Relaxed structures: ScSbSe2Te

In ScSbSe2Te, one Te atom in 6 (next to 2 Sb and 1 Sc) was replaced by Cl, As or Br. All runs used one cell of 30 atoms, in which the atoms and the lattice relaxed.

ScSbSe2Te (P1), relaxed in r2SCAN+D3(BJ):
30
Lattice="7.1876 -3.9681 -0.0795 -4.6819 0.0006 -9.7679 7.1856 7.9327 -0.0793" pbc="T T T"
Se 9.471 3.966 -9.729
Se 2.285 0 -9.649
Se 2.284 3.967 -9.649
Sc 1.19 -1.984 -8.157
Sc 1.189 1.983 -8.157
Sc 8.376 1.981 -8.236
Sb -2.28 0.001 -7.655
Sb 4.907 0 -7.734
Sb 4.906 3.967 -7.734
Te 7.341 -0.001 -6.359
Te 7.34 3.966 -6.359
Te 0.154 0 -6.28
Te 3.532 -1.984 -6.218
Te 3.531 1.983 -6.218
Te 3.531 5.95 -6.218
Se 9.67 3.965 -3.198
Se 6.031 -1.985 -3.106
Se 2.484 0 -3.118
Se 6.031 1.982 -3.106
Se 2.483 3.967 -3.118
Se 6.03 5.949 -3.106
Sb 8.373 1.981 -1.871
Sb 8.372 5.948 -1.871
Sb 1.186 1.982 -1.791
Sc 12.076 3.965 -1.686
Sc 4.89 0 -1.607
Sc 4.889 3.967 -1.607
Se 3.816 -1.984 -0.06
Se 3.815 1.982 -0.06
Se 11.002 1.981 -0.139

ScSbSe2Te (P1), relaxed in rVV10:
30
Lattice="7.2888 -4.0398 -0.0712 -4.7591 0.0004 -9.749 7.2862 8.0749 -0.0704" pbc="T T T"
Se 9.594 4.036 -9.689
Se 2.307 0 -9.619
Se 2.306 4.038 -9.618
Sc 8.478 2.016 -8.18
Sc 1.191 -2.021 -8.11
Sc 1.19 2.018 -8.11
Sb 4.965 0 -7.671
Sb 4.964 4.038 -7.671
Sb -2.323 0.001 -7.6
Te 7.456 -0.002 -6.282
Te 7.455 4.036 -6.282
Te 0.168 0 -6.211
Te 3.551 -2.02 -6.134
Te 3.55 2.018 -6.134
Te 3.549 6.056 -6.134
Se 2.55 0 -3.176
Se 2.549 4.038 -3.175
Se 9.837 4.036 -3.246
Se 6.082 -2.021 -3.146
Se 6.081 2.017 -3.146
Se 6.081 6.056 -3.146
Sb 8.493 2.016 -1.9
Sb 8.492 6.054 -1.9
Sb 1.205 2.017 -1.829
Sc 12.25 4.037 -1.691
Sc 4.963 0 -1.621
Sc 4.962 4.038 -1.62
Se 3.866 -2.021 -0.05
Se 11.153 2.016 -0.121
Se 3.865 2.018 -0.05

ScSbSe2Te (P1), relaxed in r2SCAN+D3(BJ)-ATM:
30
Lattice="7.1975 -3.9722 -0.0791 -4.6896 0.0006 -9.8186 7.1955 7.9408 -0.0789" pbc="T T T"
Se 9.481 3.97 -9.777
Se 2.285 0 -9.698
Se 2.284 3.971 -9.698
Sc 8.386 1.984 -8.285
Sc 1.19 -1.986 -8.207
Sc 1.189 1.985 -8.206
Sb 4.913 0 -7.779
Sb 4.912 3.971 -7.779
Sb -2.284 0.001 -7.7
Te 7.349 -0.001 -6.407
Te 7.348 3.97 -6.407
Te 3.537 -1.986 -6.265
Te 0.152 0 -6.328
Te 3.536 1.985 -6.265
Te 3.535 5.956 -6.265
Se 9.682 3.97 -3.199
Se 6.041 -1.987 -3.106
Se 2.485 0 -3.12
Se 6.041 1.984 -3.106
Se 2.485 3.971 -3.12
Se 6.04 5.955 -3.106
Sb 8.384 1.983 -1.874
Sb 8.383 5.954 -1.874
Sb 1.187 1.984 -1.795
Sc 12.093 3.97 -1.685
Sc 4.897 0 -1.606
Sc 4.897 3.971 -1.606
Se 3.824 -1.986 -0.06
Se 3.823 1.985 -0.06
Se 11.02 1.983 -0.139

ScSbSe2Te (P1), relaxed in HSE06+D3(BJ):
30
Lattice="7.0793 -3.9122 -0.0808 -4.6046 0.0026 -9.4063 7.0771 7.8203 -0.0828" pbc="T T T"
Se 9.357 3.911 -9.384
Se 2.279 0.002 -9.302
Se 2.278 3.912 -9.303
Sc 8.267 1.955 -7.891
Sc 1.189 -1.954 -7.809
Sc 1.188 1.957 -7.81
Sb -2.235 0.002 -7.352
Sb 4.843 0 -7.433
Sb 4.843 3.911 -7.434
Te 0.162 0.001 -5.957
Te 7.24 0 -6.038
Te 7.24 3.911 -6.039
Te 3.49 -1.955 -5.908
Te 3.489 1.956 -5.908
Te 3.488 5.867 -5.909
Se 9.525 3.91 -3.175
Se 5.931 -1.956 -3.089
Se 2.447 0 -3.093
Se 5.93 1.955 -3.09
Se 2.446 3.911 -3.093
Se 5.93 5.866 -3.091
Sb 1.165 1.956 -1.755
Sb 8.244 1.954 -1.837
Sb 8.243 5.865 -1.838
Sc 11.884 3.909 -1.675
Sc 4.806 -0.001 -1.593
Sc 4.806 3.91 -1.594
Se 3.735 -1.956 -0.051
Se 3.734 1.954 -0.052
Se 10.813 1.953 -0.133

Cl substituting for Te (next to 2 Sb and 1 Sc) in ScSbSe2Te (P1), 1 in 6, relaxed in r2SCAN+D3(BJ):
30
Lattice="7.2089 -3.9068 -0.1147 -4.6553 -0.0108 -9.7305 7.2312 7.8535 -0.112" pbc="T T T"
Se -0.857 -1.897 -9.763
Se 9.519 3.948 -9.718
Se 2.368 -0.035 -9.616
Se 2.345 3.933 -9.64
Sc 8.434 1.979 -8.234
Sc 1.309 1.937 -8.15
Sc 1.232 -1.951 -8.039
Sb 5.156 -0.033 -7.767
Sb -2.153 0.063 -7.693
Sb 4.933 3.92 -7.703
Cl 3.092 -1.981 -6.411
Te 7.5 -0.015 -6.321
Te 7.347 3.919 -6.342
Te 3.618 5.994 -6.259
Te 0.153 0.055 -6.21
Te 3.643 1.847 -6.234
Se 2.508 -0.01 -3.151
Se 6.094 1.963 -3.171
Se 9.72 3.949 -3.228
Se 6.06 -1.968 -3.123
Se 2.509 3.912 -3.15
Se 6.067 5.921 -3.126
Sb 8.422 1.971 -1.913
Sb 8.427 5.91 -1.9
Sb 1.226 1.945 -1.802
Sc 4.952 3.925 -1.67
Sc 12.126 3.953 -1.717
Sc 4.956 0.011 -1.64
Se 11.023 1.936 -0.188
Se 3.907 1.972 -0.13

Cl substituting for Te (next to 2 Sb and 1 Sc) in ScSbSe2Te (P1), 1 in 6, relaxed in rVV10:
30
Lattice="7.304 -3.9818 -0.1051 -4.728 -0.0079 -9.7303 7.3218 7.9958 -0.1039" pbc="T T T"
Se -0.878 -1.939 -9.755
Se 9.638 4.019 -9.696
Se 2.387 -0.029 -9.606
Se 2.363 4.004 -9.621
Sc 8.527 2.014 -8.195
Sc 1.304 1.973 -8.121
Sc 1.237 -1.986 -8.012
Sb 5.191 -0.024 -7.717
Sb 4.987 3.992 -7.652
Sb -2.196 0.043 -7.646
Cl 3.137 -2.006 -6.386
Te 7.596 -0.018 -6.261
Te 7.46 3.992 -6.279
Te 0.17 0.052 -6.153
Te 3.649 1.888 -6.158
Te 3.626 6.096 -6.177
Se 9.88 4.022 -3.28
Se 6.097 -2.003 -3.163
Se 2.572 -0.014 -3.208
Se 6.134 1.998 -3.208
Se 2.575 3.988 -3.211
Se 6.11 6.023 -3.165
Sb 8.537 2.007 -1.946
Sb 8.539 6.014 -1.93
Sb 1.243 1.982 -1.848
Sc 5.019 0.011 -1.651
Sc 5.017 3.993 -1.678
Sc 12.292 4.021 -1.726
Se 11.163 1.974 -0.172
Se 3.94 2.004 -0.116

Cl substituting for Te (next to 2 Sb and 1 Sc) in ScSbSe2Te (P1), 1 in 6, relaxed in r2SCAN+D3(BJ)-ATM:
30
Lattice="7.2157 -3.9137 -0.112 -4.6644 -0.0114 -9.7876 7.2398 7.8708 -0.1096" pbc="T T T"
Se -0.862 -1.897 -9.816
Se 9.522 3.956 -9.769
Se 2.364 -0.032 -9.669
Se 2.341 3.942 -9.692
Sc 8.437 1.983 -8.286
Sc 1.306 1.943 -8.204
Sc 1.231 -1.955 -8.091
Sb -2.156 0.046 -7.752
Sb 5.16 -0.016 -7.814
Sb 4.935 3.926 -7.748
Cl 3.099 -1.992 -6.472
Te 7.504 -0.014 -6.367
Te 7.352 3.928 -6.391
Te 0.148 0.055 -6.263
Te 3.641 1.855 -6.279
Te 3.619 6.004 -6.311
Se 2.509 -0.009 -3.151
Se 6.101 1.969 -3.17
Se 9.73 3.958 -3.227
Se 6.066 -1.969 -3.118
Se 2.509 3.92 -3.149
Se 6.074 5.934 -3.126
Sb 8.431 1.977 -1.914
Sb 8.435 5.924 -1.903
Sb 1.227 1.95 -1.804
Sc 4.958 3.934 -1.668
Sc 12.139 3.963 -1.713
Sc 4.961 0.015 -1.636
Se 11.038 1.942 -0.189
Se 3.912 1.978 -0.127

Cl substituting for Te (next to 2 Sb and 1 Sc) in ScSbSe2Te (P1), 1 in 6, relaxed in HSE06+D3(BJ):
30
Lattice="7.1139 -3.826 -0.1338 -4.5677 -0.0194 -9.41 7.1373 7.6937 -0.1215" pbc="T T T"
Se 6.281 1.869 -9.589
Se -0.848 -1.87 -9.437
Se 2.365 3.843 -9.356
Se 9.454 3.872 -9.444
Se 2.397 -0.052 -9.321
Sc 8.372 1.939 -7.964
Sc 1.228 -1.919 -7.754
Sc 1.336 1.886 -7.85
Sb 5.107 -0.19 -7.494
Sb 4.897 3.838 -7.471
Sb -2.118 0.213 -7.389
Cl 3.012 -1.929 -6.056
Te 7.442 -0.018 -6.072
Te 7.267 3.822 -6.083
Te 3.634 1.769 -6.001
Te 3.605 5.894 -6.01
Te 0.177 0.046 -5.935
Se 6.014 1.919 -3.167
Se 9.594 3.868 -3.22
Se 5.97 -1.934 -3.137
Se 2.486 -0.013 -3.135
Se 2.493 3.836 -3.146
Se 5.987 5.811 -3.121
Sb 8.319 1.926 -1.894
Sb 8.319 5.791 -1.869
Sb 1.214 1.906 -1.789
Sc 4.885 3.855 -1.676
Sc 11.95 3.875 -1.715
Sc 4.891 -0.004 -1.644
Se 3.849 1.931 -0.15

As substituting for Te (next to 2 Sb and 1 Sc) in ScSbSe2Te (P1), 1 in 6, relaxed in r2SCAN+D3(BJ):
30
Lattice="7.143 -3.9283 -0.0526 -4.6822 0.0104 -9.7428 7.1451 7.8607 -0.067" pbc="T T T"
Se -0.875 -1.959 -9.764
Se 9.422 3.923 -9.682
Se 2.275 0.033 -9.634
Se 2.265 3.94 -9.611
Sc 8.293 1.974 -8.182
Sc 1.253 -1.943 -8.081
Sc 1.154 1.978 -8.121
Sb 4.862 3.949 -7.683
Sb 4.743 -0.114 -7.584
Sb -2.382 0.13 -7.516
As 3.425 -1.951 -6.279
Te 7.251 0.009 -6.292
Te 7.28 3.955 -6.283
Te 0.131 0.019 -6.228
Te 3.441 1.978 -6.176
Te 3.445 5.912 -6.171
Se 2.499 -0.016 -3.15
Se 9.646 3.937 -3.219
Se 5.994 -1.968 -3.101
Se 5.989 1.963 -3.089
Se 2.494 3.927 -3.136
Se 6.011 5.888 -3.089
Sb 8.344 1.976 -1.867
Sb 8.368 5.894 -1.859
Sb 1.193 1.953 -1.812
Sc 12.007 3.936 -1.65
Sc 4.858 -0.016 -1.589
Sc 4.862 3.936 -1.596
Se 10.919 1.975 -0.101
Se 3.769 1.962 -0.038

As substituting for Te (next to 2 Sb and 1 Sc) in ScSbSe2Te (P1), 1 in 6, relaxed in rVV10:
30
Lattice="7.2608 -3.9991 -0.0452 -4.7686 0.012 -9.7259 7.2639 8.0041 -0.0618" pbc="T T T"
Se -0.896 -1.991 -9.74
Se 2.297 0.03 -9.607
Se 2.291 4.013 -9.584
Se 9.561 4.002 -9.647
Sc 1.159 2.017 -8.084
Sc 8.42 2.014 -8.137
Sc 1.256 -1.975 -8.043
Sb 4.937 4.023 -7.622
Sb 4.81 -0.114 -7.518
Sb -2.433 0.14 -7.453
As 3.446 -1.98 -6.169
Te 0.148 0.024 -6.164
Te 7.384 0.015 -6.225
Te 7.418 4.031 -6.212
Te 3.474 2.02 -6.095
Te 3.479 6.021 -6.092
Se 9.837 4.014 -3.269
Se 2.573 -0.027 -3.214
Se 2.565 3.996 -3.193
Se 6.058 -2.007 -3.147
Se 6.06 1.997 -3.132
Se 6.077 5.996 -3.132
Sb 1.213 1.983 -1.863
Sb 8.484 2.012 -1.904
Sb 8.505 6.002 -1.895
Sc 12.207 4.011 -1.652
Sc 4.942 -0.018 -1.601
Sc 4.949 4.008 -1.609
Se 11.105 2.009 -0.087
Se 3.839 1.996 -0.039

As substituting for Te (next to 2 Sb and 1 Sc) in ScSbSe2Te (P1), 1 in 6, relaxed in r2SCAN+D3(BJ)-ATM:
30
Lattice="7.1543 -3.931 -0.0543 -4.6885 0.0091 -9.8047 7.156 7.8652 -0.067" pbc="T T T"
Se -0.871 -1.963 -9.828
Se 2.278 0.032 -9.693
Se 2.267 3.941 -9.671
Se 9.436 3.923 -9.743
Sc 1.156 1.978 -8.182
Sc 8.307 1.973 -8.245
Sc 1.256 -1.946 -8.144
Sb 4.868 3.951 -7.737
Sb 4.749 -0.114 -7.643
Sb -2.386 0.129 -7.573
As 3.43 -1.954 -6.34
Te 0.129 0.018 -6.284
Te 7.26 0.008 -6.349
Te 7.29 3.956 -6.339
Te 3.444 1.977 -6.232
Te 3.448 5.915 -6.227
Se 2.502 -0.014 -3.153
Se 9.66 3.938 -3.223
Se 6.008 -1.969 -3.104
Se 6.001 1.964 -3.091
Se 2.498 3.93 -3.14
Se 6.023 5.89 -3.092
Sb 8.359 1.975 -1.872
Sb 8.382 5.897 -1.864
Sb 1.198 1.955 -1.815
Sc 12.027 3.938 -1.653
Sc 4.867 -0.016 -1.59
Sc 4.87 3.939 -1.597
Se 10.939 1.976 -0.103
Se 3.778 1.963 -0.038

Br substituting for Te (next to 2 Sb and 1 Sc) in ScSbSe2Te (P1), 1 in 6, relaxed in r2SCAN+D3(BJ):
30
Lattice="7.1678 -3.9307 -0.1069 -4.6411 -0.0134 -9.768 7.2061 7.9309 -0.1088" pbc="T T T"
Se 9.456 3.992 -9.765
Se -0.885 -1.9 -9.727
Se 2.318 3.964 -9.663
Se 2.335 -0.002 -9.626
Sc 8.338 1.989 -8.266
Sc 1.254 1.982 -8.162
Sc 1.236 -1.971 -8.088
Sb -2.15 -0.125 -7.851
Sb 5.133 0.271 -7.75
Sb 4.916 3.829 -7.678
Br 3.367 -2.096 -6.437
Te 7.357 3.965 -6.357
Te 0.126 0.027 -6.273
Te 7.455 0.004 -6.308
Te 3.59 5.988 -6.347
Te 3.521 1.928 -6.111
Se 6.053 1.978 -3.157
Se 9.671 3.995 -3.232
Se 6.062 5.973 -3.18
Se 5.987 -1.931 -3.1
Se 2.483 0.007 -3.123
Se 2.482 3.953 -3.142
Sb 8.387 2.005 -1.897
Sb 8.374 5.961 -1.92
Sb 1.197 1.984 -1.787
Sc 12.095 3.978 -1.772
Sc 4.933 3.962 -1.686
Sc 4.901 0.066 -1.595
Se 11.024 2.006 -0.327
Se 3.842 2.04 -0.095

Br substituting for Te (next to 2 Sb and 1 Sc) in ScSbSe2Te (P1), 1 in 6, relaxed in rVV10:
30
Lattice="7.2953 -4.0085 -0.1061 -4.7195 -0.005 -9.7388 7.3062 8.0366 -0.1052" pbc="T T T"
Se -0.871 -1.956 -9.783
Se 9.62 4.033 -9.701
Se 2.37 -0.023 -9.611
Se 2.351 4.025 -9.627
Sc 8.507 2.012 -8.198
Sc 1.212 -1.995 -8.056
Sc 1.279 1.992 -8.133
Sb 5.18 0.089 -7.758
Sb -2.175 -0.065 -7.672
Sb 4.978 4.005 -7.65
Br 3.331 -2.022 -6.316
Te 7.563 -0.026 -6.272
Te 7.469 4.018 -6.292
Te 0.188 0.04 -6.167
Te 3.618 1.934 -6.151
Te 3.61 6.09 -6.173
Se 9.859 4.034 -3.277
Se 6.077 -2.013 -3.162
Se 2.557 -0.006 -3.2
Se 6.115 2.008 -3.211
Se 2.558 4.012 -3.207
Se 6.09 6.048 -3.172
Sb 8.518 2.015 -1.951
Sb 8.51 6.042 -1.944
Sb 1.228 1.998 -1.845
Sc 5.003 0.022 -1.656
Sc 5 4.004 -1.676
Sc 12.28 4.03 -1.74
Se 11.15 1.976 -0.193
Se 3.907 2.014 -0.11

Br substituting for Te (next to 2 Sb and 1 Sc) in ScSbSe2Te (P1), 1 in 6, relaxed in r2SCAN+D3(BJ)-ATM:
30
Lattice="7.1779 -3.9365 -0.1069 -4.649 -0.0146 -9.8218 7.2168 7.9436 -0.1077" pbc="T T T"
Se -0.886 -1.903 -9.779
Se 9.464 3.998 -9.817
Se 2.335 -0.002 -9.677
Se 2.319 3.969 -9.715
Sc 8.349 1.992 -8.32
Sc 1.254 1.985 -8.214
Sc 1.237 -1.975 -8.139
Sb -2.154 -0.131 -7.906
Sb 5.138 0.277 -7.795
Sb 4.922 3.83 -7.724
Br 3.368 -2.103 -6.491
Te 7.464 0.005 -6.357
Te 7.367 3.97 -6.407
Te 3.596 5.996 -6.4
Te 0.122 0.026 -6.325
Te 3.523 1.932 -6.155
Se 6.063 1.981 -3.157
Se 9.684 4.001 -3.233
Se 6.074 5.981 -3.182
Se 5.997 -1.932 -3.097
Se 2.485 0.01 -3.122
Se 2.483 3.958 -3.143
Sb 8.4 2.008 -1.899
Sb 8.387 5.971 -1.923
Sb 1.199 1.988 -1.787
Sc 12.115 3.982 -1.774
Sc 4.941 3.968 -1.685
Sc 4.909 0.069 -1.593
Se 11.044 2.009 -0.329
Se 3.85 2.044 -0.094

Br substituting for Te (next to 2 Sb and 1 Sc) in ScSbSe2Te (P1), 1 in 6, relaxed in HSE06+D3(BJ):
30
Lattice="7.0647 -3.8719 -0.1227 -4.5481 -0.0138 -9.4431 7.093 7.795 -0.1196" pbc="T T T"
Se 9.372 3.919 -9.483
Se -0.857 -1.907 -9.408
Se 2.335 3.89 -9.352
Se 2.336 -0.004 -9.329
Sc 8.256 1.951 -7.979
Sc 1.245 1.952 -7.856
Sc 1.26 -1.943 -7.794
Sb -2.105 -0.133 -7.562
Sb 5.039 0.341 -7.512
Sb 4.891 3.702 -7.41
Br 3.412 -2.034 -6.191
Te 7.328 0.005 -6.058
Te 7.295 3.888 -6.076
Te 3.554 5.864 -6.076
Te 0.156 0.014 -5.989
Te 3.437 1.902 -5.803
Se 5.956 1.93 -3.153
Se 9.528 3.92 -3.225
Se 5.973 5.862 -3.178
Se 5.887 -1.897 -3.113
Se 2.441 -0.005 -3.1
Se 2.445 3.895 -3.124
Sb 8.258 1.968 -1.873
Sb 8.244 5.845 -1.886
Sb 1.172 1.954 -1.762
Sc 11.911 3.91 -1.789
Sc 4.858 3.885 -1.685
Sc 4.807 0.053 -1.586
Se 10.863 1.957 -0.357
Se 3.744 2.007 -0.09
